Relaxed structures: Co2FeSi

In Co2FeSi, one Si atom in 8 was replaced by Sn or Pb. All runs used one cell of 32 atoms, in which the atoms and the lattice relaxed.

Co2FeSi (Fm-3m), spin-polarized, relaxed in HISS:
{"group": "Fm-3m", "cell": {"a": 5.598}, "sites": [["Co", "8c", 0.25, 0.25, 0.25], ["Fe", "4a", 0, 0, 0], ["Si", "4b", 0, 0, 0.5]]}

Sn substituting for Si in Co2FeSi (Fm-3m), 1 in 8, spin-polarized, relaxed in r2SCAN:
{"group": "Fm-3m", "cell": {"a": 11.298}, "sites": [["Co", "32f", 0.1245, 0.1245, 0.1245], ["Co", "32f", 0.1295, 0.1295, 0.3705], ["Fe", "8c", 0.25, 0.25, 0.25], ["Fe", "24e", 0, 0, 0.2477], ["Si", "4a", 0, 0, 0], ["Si", "24d", 0, 0.25, 0.25], ["Sn", "4b", 0, 0, 0.5]]}

Sn substituting for Si in Co2FeSi (Fm-3m), 1 in 8, spin-polarized, relaxed in PBEsol:
{"group": "Fm-3m", "cell": {"a": 11.192}, "sites": [["Co", "32f", 0.1243, 0.1243, 0.1243], ["Co", "32f", 0.1303, 0.1303, 0.3697], ["Fe", "8c", 0.25, 0.25, 0.25], ["Fe", "24e", 0, 0, 0.2484], ["Si", "4a", 0, 0, 0], ["Si", "24d", 0, 0.25, 0.25], ["Sn", "4b", 0, 0, 0.5]]}

Sn substituting for Si in Co2FeSi (Fm-3m), 1 in 8, spin-polarized, relaxed in HISS:
{"group": "Fm-3m", "cell": {"a": 11.294}, "sites": [["Co", "32f", 0.1246, 0.1246, 0.1246], ["Co", "32f", 0.1291, 0.1291, 0.3709], ["Fe", "8c", 0.25, 0.25, 0.25], ["Fe", "24e", 0, 0, 0.2477], ["Si", "4a", 0, 0, 0], ["Si", "24d", 0, 0.25, 0.25], ["Sn", "4b", 0, 0, 0.5]]}

Sn substituting for Si in Co2FeSi (Fm-3m), 1 in 8, spin-polarized, relaxed in HSE06:
{"group": "Fm-3m", "cell": {"a": 11.329}, "sites": [["Co", "32f", 0.1245, 0.1245, 0.1245], ["Co", "32f", 0.1292, 0.1292, 0.3708], ["Fe", "8c", 0.25, 0.25, 0.25], ["Fe", "24e", 0, 0, 0.2477], ["Si", "4a", 0, 0, 0], ["Si", "24d", 0, 0.25, 0.25], ["Sn", "4b", 0, 0, 0.5]]}

Pb substituting for Si in Co2FeSi (Fm-3m), 1 in 8, spin-polarized, relaxed in r2SCAN:
{"group": "Fm-3m", "cell": {"a": 11.33}, "sites": [["Co", "32f", 0.1243, 0.1243, 0.1243], ["Co", "32f", 0.1308, 0.1308, 0.3692], ["Fe", "8c", 0.25, 0.25, 0.25], ["Fe", "24e", 0, 0, 0.2466], ["Pb", "4b", 0, 0, 0.5], ["Si", "4a", 0, 0, 0], ["Si", "24d", 0, 0.25, 0.25]]}

Pb substituting for Si in Co2FeSi (Fm-3m), 1 in 8, spin-polarized, relaxed in PBEsol:
{"group": "Fm-3m", "cell": {"a": 11.22}, "sites": [["Co", "32f", 0.1242, 0.1242, 0.1242], ["Co", "32f", 0.1318, 0.1318, 0.3682], ["Fe", "8c", 0.25, 0.25, 0.25], ["Fe", "24e", 0, 0, 0.2471], ["Pb", "4b", 0, 0, 0.5], ["Si", "4a", 0, 0, 0], ["Si", "24d", 0, 0.25, 0.25]]}

Pb substituting for Si in Co2FeSi (Fm-3m), 1 in 8, spin-polarized, relaxed in HISS:
{"group": "Fm-3m", "cell": {"a": 11.326}, "sites": [["Co", "32f", 0.1244, 0.1244, 0.1244], ["Co", "32f", 0.1303, 0.1303, 0.3697], ["Fe", "8c", 0.25, 0.25, 0.25], ["Fe", "24e", 0, 0, 0.2467], ["Pb", "4b", 0, 0, 0.5], ["Si", "4a", 0, 0, 0], ["Si", "24d", 0, 0.25, 0.25]]}

Pb substituting for Si in Co2FeSi (Fm-3m), 1 in 8, spin-polarized, relaxed in HSE06:
{"group": "Fm-3m", "cell": {"a": 11.36}, "sites": [["Co", "32f", 0.1244, 0.1244, 0.1244], ["Co", "32f", 0.1305, 0.1305, 0.3695], ["Fe", "8c", 0.25, 0.25, 0.25], ["Fe", "24e", 0, 0, 0.2467], ["Pb", "4b", 0, 0, 0.5], ["Si", "4a", 0, 0, 0], ["Si", "24d", 0, 0.25, 0.25]]}
